Relaxed structures: RbKAgP

In RbKAgP, a fraction x of the P atoms was replaced by As. Every composition used one cell of 8 atoms with 2 of these sites, and the atoms and the lattice relaxed.

RbKAgP (P21/m), relaxed in PBEsol+D3 (GPAW):
{"group": "P2_1/m", "cell": {"a": 6.084, "b": 5.868, "c": 6.46, "beta": 105.1}, "sites": [["Ag", "2a", 0, 0, 0], ["K", "2e", 0.1964, 0.25, 0.5152], ["P", "2e", 0.2355, 0.75, 0.2636], ["Rb", "2e", 0.4527, 0.75, 0.8143]]}

RbKAgP (P21/m), relaxed in N12 (VASP):
{"group": "P2_1/m", "cell": {"a": 6.25, "b": 6.001, "c": 6.445, "beta": 104.62}, "sites": [["Ag", "2a", 0, 0, 0], ["K", "2e", 0.1897, 0.25, 0.5189], ["P", "2e", 0.2343, 0.75, 0.2567], ["Rb", "2e", 0.46, 0.75, 0.8132]]}

RbKAgP (P21/m), relaxed in r2SCAN+rVV10 (our DFT code):
{"group": "P2_1/m", "cell": {"a": 6.199, "b": 5.937, "c": 6.485, "beta": 104.45}, "sites": [["Ag", "2a", 0, 0, 0], ["K", "2e", 0.1944, 0.25, 0.5186], ["P", "2e", 0.2364, 0.75, 0.2606], ["Rb", "2e", 0.4575, 0.75, 0.8129]]}

RbKAgP (P21/m), relaxed in LDA (CP2K):
{"group": "P2_1/m", "cell": {"a": 6.097, "b": 5.845, "c": 6.347, "beta": 104.7}, "sites": [["Ag", "2a", 0, 0, 0], ["K", "2e", 0.1911, 0.25, 0.5179], ["P", "2e", 0.2397, 0.75, 0.2635], ["Rb", "2e", 0.4588, 0.75, 0.8146]]}

Rb2K2Ag2AsP (Pm), relaxed in PBEsol+D3 (GPAW):
{"group": "Pm", "cell": {"a": 6.124, "b": 5.909, "c": 6.554, "beta": 104.92}, "sites": [["Ag", "2c", 0.9955, 0.2474, 0.9923], ["As", "1b", 0.2377, 0.5, 0.2673], ["K", "1a", 0.1964, 0, 0.5178], ["K", "1b", 0.8048, 0.5, 0.4915], ["P", "1a", 0.7615, 0, 0.733], ["Rb", "1a", 0.5524, 0, 0.1866], ["Rb", "1b", 0.4562, 0.5, 0.8193]]}

Rb2K2Ag2AsP (Pm), relaxed in N12 (VASP):
{"group": "Pm", "cell": {"a": 6.319, "b": 6.064, "c": 6.534, "beta": 104.52}, "sites": [["Ag", "2c", 0.9956, 0.2465, 0.9928], ["As", "1b", 0.2374, 0.5, 0.2593], ["K", "1a", 0.1877, 0, 0.5229], ["K", "1b", 0.8126, 0.5, 0.4875], ["P", "1a", 0.7621, 0, 0.7405], ["Rb", "1a", 0.5429, 0, 0.1872], ["Rb", "1b", 0.466, 0.5, 0.8171]]}

Rb2K2Ag2AsP (Pm), relaxed in r2SCAN+rVV10 (our DFT code):
{"group": "Pm", "cell": {"a": 6.241, "b": 5.979, "c": 6.569, "beta": 104.27}, "sites": [["Ag", "2c", 0.9959, 0.2474, 0.9932], ["As", "1b", 0.2397, 0.5, 0.2647], ["K", "1a", 0.1941, 0, 0.5209], ["K", "1b", 0.8067, 0.5, 0.4873], ["P", "1a", 0.761, 0, 0.7366], ["Rb", "1a", 0.5462, 0, 0.1871], ["Rb", "1b", 0.4606, 0.5, 0.817]]}

Rb2K2Ag2AsP (Pm), relaxed in LDA (CP2K):
{"group": "Pm", "cell": {"a": 6.14, "b": 5.874, "c": 6.42, "beta": 104.42}, "sites": [["Ag", "2c", 0.9956, 0.2482, 0.9934], ["As", "1b", 0.245, 0.5, 0.2689], ["K", "1a", 0.1907, 0, 0.5198], ["K", "1b", 0.8105, 0.5, 0.4867], ["P", "1a", 0.758, 0, 0.7341], ["Rb", "1a", 0.5433, 0, 0.1853], ["Rb", "1b", 0.4613, 0.5, 0.8185]]}

RbKAgAs (P21/m), relaxed in PBEsol+D3 (GPAW):
{"group": "P2_1/m", "cell": {"a": 6.17, "b": 5.949, "c": 6.64, "beta": 104.75}, "sites": [["Ag", "2a", 0, 0, 0], ["As", "2e", 0.2414, 0.75, 0.2705], ["K", "2e", 0.1943, 0.25, 0.5107], ["Rb", "2e", 0.452, 0.75, 0.8187]]}

RbKAgAs (P21/m), relaxed in N12 (VASP):
{"group": "P2_1/m", "cell": {"a": 6.374, "b": 6.119, "c": 6.637, "beta": 104.49}, "sites": [["Ag", "2a", 0, 0, 0], ["As", "2e", 0.2406, 0.75, 0.2631], ["K", "2e", 0.1867, 0.25, 0.5137], ["Rb", "2e", 0.4614, 0.75, 0.8187]]}

RbKAgAs (P21/m), relaxed in r2SCAN+rVV10 (our DFT code):
{"group": "P2_1/m", "cell": {"a": 6.286, "b": 6.02, "c": 6.646, "beta": 104.08}, "sites": [["Ag", "2a", 0, 0, 0], ["As", "2e", 0.2427, 0.75, 0.2674], ["K", "2e", 0.1925, 0.25, 0.5149], ["Rb", "2e", 0.4575, 0.75, 0.8171]]}

RbKAgAs (P21/m), relaxed in LDA (CP2K):
{"group": "P2_1/m", "cell": {"a": 6.187, "b": 5.905, "c": 6.487, "beta": 104.13}, "sites": [["Ag", "2a", 0, 0, 0], ["As", "2e", 0.2476, 0.75, 0.2711], ["K", "2e", 0.1886, 0.25, 0.515], ["Rb", "2e", 0.4595, 0.75, 0.8187]]}
